Relaxed structures: In8As5Sb3

The As and Sb atoms of In8As5Sb3 were arranged in different patterns on the sites that they share. All patterns used one cell of 16 atoms with 8 of these sites, and the atoms and the lattice relaxed.

In8As5Sb3 (Pmm2), Pmm2 order with 38% unlike pairs, relaxed in PBE (VASP):
{"group": "Pmm2", "cell": {"a": 4.498, "b": 9.012, "c": 12.685}, "sites": [["As", "1a", 0, 0, 0.1293], ["As", "1a", 0, 0, 0.6109], ["As", "1b", 0, 0.5, 0.129], ["As", "2h", 0.5, 0.2471, 0.366], ["In", "1c", 0.5, 0, 0.2467], ["In", "1c", 0.5, 0, 0.7315], ["In", "1d", 0.5, 0.5, 0.2492], ["In", "1d", 0.5, 0.5, 0.7469], ["In", "2g", 0, 0.2404, 0.4848], ["In", "2g", 0, 0.2484, 0.0107], ["Sb", "1b", 0, 0.5, 0.6123], ["Sb", "2h", 0.5, 0.2447, 0.8745]]}
